Relaxed structures: Sc3Ge4

In Sc3Ge4, every Sc atom was replaced by Zr or Hf. Each began in the structure of Sc3Ge4, and the atoms and the lattice relaxed within its symmetry.

Sc3Ge4 (Cmcm), relaxed in PBEsol (Quantum ESPRESSO):
{"group": "Cmcm", "cell": {"a": 3.788, "b": 10.057, "c": 13.546}, "sites": [["Ge", "4a", 0, 0, 0], ["Ge", "4c", 0, 0.2126, 0.25], ["Ge", "8f", 0, 0.3759, 0.1083], ["Sc", "4c", 0, 0.0542, 0.75], ["Sc", "8f", 0, 0.3338, 0.5974]]}

Zr3Ge4 (Cmcm), relaxed in PBEsol (Quantum ESPRESSO):
{"group": "Cmcm", "cell": {"a": 3.734, "b": 9.983, "c": 13.724}, "sites": [["Ge", "4a", 0, 0, 0], ["Ge", "4c", 0, 0.198, 0.25], ["Ge", "8f", 0, 0.3685, 0.1074], ["Zr", "4c", 0, 0.0713, 0.75], ["Zr", "8f", 0, 0.3452, 0.5996]]}

Hf3Ge4 (Cmcm), relaxed in PBEsol (Quantum ESPRESSO):
{"group": "Cmcm", "cell": {"a": 3.696, "b": 9.915, "c": 13.661}, "sites": [["Ge", "4a", 0, 0, 0], ["Ge", "4c", 0, 0.1888, 0.25], ["Ge", "8f", 0, 0.363, 0.1059], ["Hf", "4c", 0, 0.0793, 0.75], ["Hf", "8f", 0, 0.351, 0.6019]]}
